Computed properties of GaAlNSb (P2/m)

GaAlNSb was modelled from GaAlPSb (P2/m; itself made from GaP by substitution) by replacing P by N.

VASP relaxed the cell in r2SCAN, with PBE PAW potentials (N, Al, Ga_d, Sb), a 520 eV cutoff, Gaussian smearing of 0.1 eV. A copy was also relaxed with PBEsol (VASP) and the machine-learned potential PET-OMAD-S.

Computing times, on virtual CPUs of a shared Intel Xeon server
Method | k-points | One run
r2SCAN (VASP) | 5×9×5 | 4.7 min on 2 CPUs
PBEsol (VASP) | 5×9×5 | 3.3 min on 1 CPU
LAK (VASP) | 5×9×5 | 6.2 min on 2 CPUs
HSE06 (VASP) | 3×5×3 | 5.3 min on 16 CPUs
PET-OMAD-S | n/a | under 1 s on 1 CPU
One run is the wall time to compute the 8-atom cell from scratch, at fixed geometry with those k-points, plus any analysis of its bands, orbitals and charges, which differs between methods.

An atom moved by 1.6 Å as the cell relaxed, so its bonds may not be those that it was built with. The cell's proportions changed by 82% as it relaxed. A machine-learned potential finds that this structure, once disturbed, distorts and gains at least 90 meV per atom. The density of states is a broadened average over interpolated bands, and can be 20% or more from the value at the Fermi level itself. A review of the runs doubts the formation energy from r2SCAN (VASP), PBEsol (VASP) and LAK (VASP), as the k-mesh, or the interpolation on it, may be too coarse.

{"space_group": "P2/m (No. 10)", "abc_angstrom": [6.443, 3.159, 8.618], "angles": [90, 99.04, 90], "sites": [["Al", "2m", 0.5408, 0, 0.3585], ["N", "2m", 0.198, 0, 0.6924], ["Ga", "2n", 0.0719, 0.5, 0.7398], ["Sb", "2n", 0.2737, 0.5, 0.1347]]}

Method | Formation energy (eV/atom) | Volume per atom (Å³) | Density of states at E_F (states/eV per atom)
r2SCAN | −0.134 | 21.66 | 0.19
PBEsol | −0.080 | 20.91 | 0.24
PET-OMAD-S | −0.086 | 20.98 | n/a

It has no band gap in r2SCAN. With 7×12×7 k-points in place of 5×9×5, r2SCAN gives a density of states at E_F of 0.15 states/eV per atom. MS0 in the program VASP has no result, as its relaxation didn't settle in 14 steps.

At 0 K, PET-OMAD-S finds it unstable against strain.